Cs3La3Te5S (Cm)

This crystal was derived from CsLaTe2 (R3m) by replacing 16.7% of the Te by S in an ordered pattern.

r2SCAN: meta-GGA DFT (our DFT code), gave the structure
HSE06: hybrid DFT (our DFT code), at the r2SCAN geometry
PBEsol: plane-wave DFT (our DFT code), relaxed for itself

Computing times, on virtual CPUs of a shared AMD EPYC server
Method | k-points | One run
r2SCAN (our DFT code) | 4×4×3 | 2.2 min on 1 CPU
PBEsol (our DFT code) | 4×4×3 | 2 min on 1 CPU
r2SCAN+D3(BJ)-ATM (our DFT code) | 4×4×3 | 47 s on 2 CPUs
TM (VASP) | 4×4×3 | not given
HSE06 (our DFT code) | 2×2×2 | 43 s on 2 CPUs
One run is the wall time to compute the 12-atom cell from scratch, at fixed geometry with those k-points, plus any analysis of its bands, orbitals and charges, which differs between methods.

Spin-orbit coupling is left out of the properties listed below, though the crystal holds Te. The formation energy's elemental references include the S8 molecule.

{"space_group": "Cm (No. 8)", "abc_angstrom": [8.106, 14.022, 9.317], "angles": [90, 106.9, 90], "sites": [["S", "2a", 0.1104, 0, 0.332], ["Te", "4b", 0.0964, 0.3334, 0.2885], ["Te", "4b", 0.4011, 0.1702, 0.6924], ["Te", "2a", 0.8874, 0, 0.6851], ["Cs", "4b", 0.1585, 0.1566, 0.0024], ["Cs", "2a", 0.6849, 0, 0.0026], ["La", "4b", 0.0039, 0.1599, 0.4856], ["La", "2a", 0.4784, 0, 0.4857]]}

Property | r2SCAN | HSE06 | PBEsol
Band gap (eV) | 2.15 | 2.44 | 1.69
Formation energy (eV/atom) | −1.820 | n/a | −1.517
Volume per atom (Å³) | 42.22 | n/a | 40.13
Mean static permittivity | 12.0 | n/a | 13.0

In r2SCAN the gap is indirect; the valence edge is mainly Te p; the conduction edge is mainly La d. PBEsol in the program GPAW has no result, as it didn't converge within the allowed steps.

At 0 K, r2SCAN finds no imaginary vibration at the zone centre. Its r2SCAN energy of mixing from CsLaTe2 and CsLaS2 in the R3m structure is +10 meV/atom.